Relaxed structures: CdSnAs2

The crystal structure of CdSnAs2 was changed from I-42d to P-4m2 or R-3m. The composition was held, and the atoms and the lattice relaxed within each structure's symmetry.

CdSnAs2 (I-42d), relaxed in r2SCAN+D3(BJ) (VASP):
{"group": "I-42d", "cell": {"a": 6.111, "c": 11.964}, "sites": [["As", "8d", 0.2456, 0.75, 0.625], ["Cd", "4a", 0, 0, 0], ["Sn", "4b", 0, 0, 0.5]]}

CdSnAs2 (I-42d), relaxed in PBE+D3(BJ) (CP2K):
{"group": "I-42d", "cell": {"a": 6.157, "c": 12.081}, "sites": [["As", "8d", 0.2485, 0.75, 0.625], ["Cd", "4a", 0, 0, 0], ["Sn", "4b", 0, 0, 0.5]]}

CdSnAs2 (P-4m2), relaxed in PBEsol (VASP):
{"group": "P-4m2", "cell": {"a": 4.274, "c": 6.136}, "sites": [["As", "2g", 0, 0.5, 0.2456], ["Cd", "1a", 0, 0, 0], ["Sn", "1c", 0.5, 0.5, 0.5]]}

CdSnAs2 (P-4m2), relaxed in PBE+D3(BJ) (CP2K):
{"group": "P-4m2", "cell": {"a": 4.302, "c": 6.191}, "sites": [["As", "2g", 0, 0.5, 0.2456], ["Cd", "1a", 0, 0, 0], ["Sn", "1c", 0.5, 0.5, 0.5]]}

CdSnAs2 (R-3m), relaxed in PBEsol (VASP):
{"group": "R-3m", "cell": {"a": 3.972, "c": 19.615}, "sites": [["As", "6c", 0, 0, 0.25], ["Cd", "3b", 0, 0, 0.5], ["Sn", "3a", 0, 0, 0]]}

CdSnAs2 (R-3m), relaxed in r2SCAN+D3(BJ) (VASP):
{"group": "R-3m", "cell": {"a": 3.963, "c": 19.722}, "sites": [["As", "6c", 0, 0, 0.2513], ["Cd", "3b", 0, 0, 0.5], ["Sn", "3a", 0, 0, 0]]}

CdSnAs2 (R-3m), relaxed in PBE+D3(BJ) (CP2K):
{"group": "R-3m", "cell": {"a": 4.004, "c": 19.743}, "sites": [["As", "6c", 0, 0, 0.2497], ["Cd", "3b", 0, 0, 0.5], ["Sn", "3a", 0, 0, 0]]}
